Relaxed structures: La2Ni3Si2

Films of La2Ni3Si2 were cut with (001), (100) or (110) faces. Each has the bulk's composition, and bare surfaces. Indices refer to the conventional cell of the ordered crystal (C2/m). The in-plane lattice was held at the bulk's, and all atoms relaxed.

La2Ni3Si2 (C2/m), relaxed in PBEsol:
{"group": "C2/m", "cell": {"a": 10.951, "b": 3.725, "c": 6.875, "beta": 120.17}, "sites": [["La", "4i", 0.1314, 0.5, 0.753], ["Ni", "2a", 0, 0, 0], ["Ni", "4i", 0.1572, 0, 0.4228], ["Si", "4i", 0.137, 0.5, 0.2153]]}

La2Ni3Si2 (C2/m), relaxed in r2SCAN+rVV10:
{"group": "C2/m", "cell": {"a": 11.067, "b": 3.737, "c": 6.921, "beta": 120.41}, "sites": [["La", "4i", 0.1302, 0.5, 0.7524], ["Ni", "2a", 0, 0, 0], ["Ni", "4i", 0.1588, 0, 0.4215], ["Si", "4i", 0.1375, 0.5, 0.2166]]}

The (001) surface of La2Ni3Si2 (C2/m), 11.9 Å film, relaxed in r2SCAN:
14
Lattice="5.8628 0.0121 0 -1.2084 3.5528 0 0 0 23.9707" pbc="T T F"
Ni 0.944 2.303 6.725
La 3.861 1.313 7.289
Si 1.005 0.342 7.793
Ni 1.332 2.435 9.079
Si 2.579 0.877 10.283
La 4.281 3.438 10.494
Ni 1.593 2.524 11.558
Ni 3.619 1.231 12.413
La 0.931 0.317 13.477
Si 2.632 2.877 13.688
Ni 3.879 1.319 14.892
Si 4.207 3.413 16.177
La 1.351 2.441 16.681
Ni 4.267 1.451 17.245

The (001) surface of La2Ni3Si2 (C2/m), 11.9 Å film, relaxed in PBEsol:
14
Lattice="5.7838 0 0 -1.1994 3.5264 0 0 0 23.9707" pbc="T T F"
Ni 0.946 2.289 6.73
La 3.828 1.302 7.342
Si 0.993 0.338 7.825
Ni 1.297 2.408 9.088
Si 2.558 0.87 10.283
La 4.228 3.405 10.498
Ni 1.548 2.494 11.564
Ni 3.585 1.219 12.407
La 0.906 0.308 13.472
Si 2.576 2.843 13.688
Ni 3.836 1.305 14.883
Si 4.141 3.376 16.146
La 1.305 2.411 16.629
Ni 4.187 1.424 17.241

The (001) surface of La2Ni3Si2 (C2/m), 11.9 Å film, relaxed in r2SCAN+rVV10:
14
Lattice="5.8407 0.0131 0 -1.2032 3.5376 0 0 0 23.9707" pbc="T T F"
Ni 0.956 2.299 6.73
La 3.862 1.313 7.299
Si 1.011 0.344 7.809
Ni 1.33 2.426 9.085
Si 2.577 0.876 10.285
La 4.274 3.427 10.5
Ni 1.581 2.511 11.561
Ni 3.611 1.228 12.41
La 0.919 0.312 13.471
Si 2.616 2.863 13.686
Ni 3.863 1.314 14.886
Si 4.182 3.396 16.162
La 1.331 2.426 16.671
Ni 4.236 1.441 17.24

The (100) surface of La2Ni3Si2 (C2/m), 9.5 Å film, relaxed in r2SCAN:
14
Lattice="3.7527 0 0 0 6.942 0 0 0 20.7093" pbc="T T F"
La 0 6.182 6.197
Si 0 2.536 6.917
Ni 1.876 1.228 7.141
Ni 1.876 3.633 7.458
Ni 1.876 5.928 8.184
Si 0 4.409 8.651
La 0 0.993 9.609
La 1.876 4.556 11.101
Si 1.876 1.14 12.059
Ni 0 6.563 12.526
Ni 0 1.916 13.251
Ni 0 4.321 13.569
Si 1.876 3.013 13.792
La 1.876 6.309 14.513

The (100) surface of La2Ni3Si2 (C2/m), 9.5 Å film, relaxed in PBEsol:
14
Lattice="3.7248 0 0 0 6.8747 0 0 0 20.7093" pbc="T T F"
La 0 6.042 6.254
Si 0 2.453 6.906
Ni 1.862 1.149 7.165
Ni 1.862 3.561 7.467
Ni 1.862 5.835 8.254
Si 0 4.304 8.697
La 0 0.988 9.611
La 1.862 4.507 11.099
Si 1.862 1.191 12.012
Ni 0 6.535 12.455
Ni 0 1.935 13.242
Ni 0 4.347 13.545
Si 1.862 3.042 13.804
La 1.862 6.328 14.456

The (100) surface of La2Ni3Si2 (C2/m), 9.5 Å film, relaxed in r2SCAN+rVV10:
14
Lattice="3.7366 0 0 0 6.922 0 0 0 20.7093" pbc="T T F"
La 0 6.122 6.209
Si 0 2.505 6.905
Ni 1.868 1.196 7.145
Ni 1.868 3.602 7.459
Ni 1.868 5.89 8.205
Si 0 4.361 8.666
La 0 0.992 9.605
La 1.868 4.541 11.105
Si 1.868 1.172 12.043
Ni 0 6.565 12.504
Ni 0 1.931 13.25
Ni 0 4.337 13.564
Si 1.868 3.028 13.804
La 1.868 6.334 14.501

The (110) surface of La2Ni3Si2 (C2/m), 10.4 Å film, relaxed in r2SCAN:
21
Lattice="5.8628 0.0014 0 -2.5437 6.0957 0 0 0 22.4873" pbc="T T F"
La 2.415 3.48 6.484
Si 0.329 0.836 6.576
Ni -0.859 2.746 7.235
Ni -1.468 5.238 7.913
Ni 1.182 1.778 8.411
La 3.986 0.516 8.709
Si 0.189 3.833 8.913
Si 1.094 0.232 10.03
La 3.147 3.458 10.056
Ni 0.195 2.342 10.648
Ni -0.112 4.788 11.244
Ni 2.124 1.139 11.839
La 5.034 0.024 12.431
Si 1.225 3.248 12.457
Si -0.414 5.743 13.575
La 4.195 2.966 13.778
Ni 1.137 1.703 14.076
Ni 1.244 4.338 14.574
Ni 3.178 0.735 15.253
Si 1.99 2.645 15.911
La 5.766 0.002 16.004

The (110) surface of La2Ni3Si2 (C2/m), 10.4 Å film, relaxed in PBEsol:
21
Lattice="5.7838 -0.0009 0 -2.5118 6.047 0 0 0 22.4873" pbc="T T F"
Si 0.27 0.858 6.598
La 2.283 3.523 6.561
Ni -0.872 2.782 7.252
Ni -1.465 5.22 7.909
Ni 1.148 1.782 8.429
La 3.936 0.548 8.769
Si 0.165 3.841 8.957
Si 1.077 0.218 10.028
La 3.068 3.445 10.075
Ni 0.152 2.308 10.67
Ni -0.113 4.749 11.244
Ni 2.134 1.143 11.818
La 5.002 0.005 12.412
Si 1.209 3.233 12.459
Si -0.391 5.658 13.531
La 4.135 2.902 13.718
Ni 1.138 1.669 14.059
Ni 1.24 4.278 14.579
Ni 3.159 0.669 15.236
Si 2.016 2.593 15.89
La 3.275 5.974 15.927

The (110) surface of La2Ni3Si2 (C2/m), 10.4 Å film, relaxed in r2SCAN+rVV10:
21
Lattice="5.8407 0.007 0 -2.5283 6.0711 0 0 0 22.4873" pbc="T T F"
La 2.393 3.496 6.498
Si 0.323 0.847 6.585
Ni -0.854 2.758 7.245
Ni -1.457 5.23 7.915
Ni 1.177 1.783 8.423
La 3.975 0.535 8.732
Si 0.19 3.836 8.931
Si 1.09 0.231 10.031
La 3.132 3.453 10.062
Ni 0.184 2.33 10.657
Ni -0.107 4.771 11.244
Ni 2.13 1.14 11.831
La 5.022 0.025 12.425
Si 1.224 3.24 12.457
Si -0.405 5.706 13.557
La 4.179 2.942 13.755
Ni 1.136 1.687 14.064
Ni 1.242 4.311 14.573
Ni 3.168 0.712 15.242
Si 1.99 2.623 15.902
La 3.233 6.052 15.99
